Relaxed structures: Na2SrCdSb2

In Na2SrCdSb2, a fraction x of the Sr atoms was replaced by Ba. Every composition used one cell of 12 atoms with 2 of these sites, and the atoms and the lattice relaxed.

Na4BaSrCd2Sb4 (Pm), relaxed in r2SCAN:
{"group": "Pm", "cell": {"a": 8.278, "b": 4.848, "c": 9.123, "beta": 90.22}, "sites": [["Ba", "1a", 0.5088, 0, 0.9392], ["Cd", "1b", 0.3522, 0.5, 0.1907], ["Cd", "1b", 0.8534, 0.5, 0.8129], ["Na", "1a", 0.1391, 0, 0.6658], ["Na", "1a", 0.642, 0, 0.3334], ["Na", "1b", 0.465, 0.5, 0.5724], ["Na", "1b", 0.966, 0.5, 0.4241], ["Sb", "1a", 0.2631, 0, 0.3452], ["Sb", "1a", 0.7668, 0, 0.6508], ["Sb", "1b", 0.2139, 0.5, 0.8751], ["Sb", "1b", 0.7293, 0.5, 0.1296], ["Sr", "1a", 0.0095, 0, 0.0608]]}

Na2BaCdSb2 (Pmc21), relaxed in r2SCAN:
{"group": "Pmc2_1", "cell": {"a": 4.91, "b": 9.093, "c": 8.45}, "sites": [["Ba", "2a", 0, 0.0645, 0.4917], ["Cd", "2b", 0.5, 0.189, 0.1459], ["Na", "2a", 0, 0.3354, 0.8596], ["Na", "2b", 0.5, 0.4324, 0.5405], ["Sb", "2a", 0, 0.3487, 0.2263], ["Sb", "2b", 0.5, 0.1304, 0.7816]]}
